Crystal record: SrZrAl8 (C2/m)

This crystal was modelled from BaZrAl8 (C2/m; itself made from EuAl4 by substitution) by replacing Ba by Sr.

Structure relaxed by r2SCAN in the program VASP. Relaxed separately: the machine-learned potential PET-OMat-S.

Computing times, on virtual CPUs of a shared Intel Xeon server
Method | k-points | One run
r2SCAN (VASP) | 8×8×5 | not given
r2SCAN (GPAW) | 8×8×5 | 9.9 min on 8 CPUs
PET-OMat-S | n/a | under 1 s on 1 CPU
One run is the wall time to compute the 10-atom cell from scratch, at fixed geometry with those k-points, plus any analysis of its bands, orbitals and charges, which differs between methods.

The density of states is a broadened average over interpolated bands, and can be 20% or more from the value at the Fermi level itself.

Property | r2SCAN | PET-OMat-S
Formation energy (eV/atom) | −0.154 | −0.143
Volume per atom (Å³) | 20.12 | 20.16
Bulk modulus (GPa) | n/a | 64
Density of states at E_F (states/eV per atom) | 0.40 | n/a

It has no band gap in r2SCAN, and the states at the Fermi level are mainly Zr d and Al p.

At 0 K, PET-OMat-S finds a vibration that is very soft or unstable.

data_SrZrAl8
_symmetry_space_group_name_H-M 'C2/m'
_symmetry_Int_Tables_number 12
_cell_length_a 12.752
_cell_length_b 4.543
_cell_length_c 7.39
_cell_angle_alpha 90
_cell_angle_beta 109.92
_cell_angle_gamma 90
loop_
_atom_site_label
_atom_site_fract_x
_atom_site_fract_y
_atom_site_fract_z
Al1 0.2554 0 0.3157
Al2 0.7996 0 0.1023
Al3 0.6361 0 0.2701
Al4 0.4126 0 0.144
Zr1 0 0 0
Sr1 0 0 0.5